Tetragonal Cr2Ir3Zn from first principles

This crystal was built from W2Ir3Zn (P4/mmm) by replacing W by Mn, then replacing Mn by Cr.

Structure relaxed by PBEsol in the program VASP. Relaxed separately: the machine-learned potential MACE-MPA-0.

Computing times, on virtual CPUs of a shared AMD EPYC server
Method | k-points | One run
PBEsol (VASP) | 15×15×4 | 2.3 min on 2 CPUs
MACE-MPA-0 | n/a | under 1 s on 1 CPU
One run is the wall time to compute the 6-atom cell from scratch, at fixed geometry with those k-points, plus any analysis of its bands, orbitals and charges, which differs between methods.

The properties listed below are for a state with no moment on Cr. The density of states is a broadened average over interpolated bands, and can be 20% or more from the value at the Fermi level itself.

The crystal is tetragonal (P4/mmm). Its primitive cell in extended XYZ format, in Å:
6
Lattice="2.6923 0 0 0 2.6923 0 0 0 10.7816" pbc="T T T"
Zn 0 0 5.391
Cr 0 0 1.814
Cr 0 0 8.967
Ir 1.346 1.346 0
Ir 1.346 1.346 3.481
Ir 1.346 1.346 7.3

At 0 K, MACE-MPA-0 finds no imaginary vibration at the zone centre.

Formation energy (eV/atom): PBEsol gives −0.210, MACE-MPA-0 gives −0.214
Volume per atom (Å³): PBEsol gives 13.03, MACE-MPA-0 gives 13.55
Bulk modulus (GPa): MACE-MPA-0 gives 253
Density of states at E_F (states/eV per atom): PBEsol gives 0.78

It has no band gap in PBEsol, and the states at the Fermi level are mainly Cr d and Ir d. r2SCAN in the program VASP has no result, as it relaxes the parent to another structure.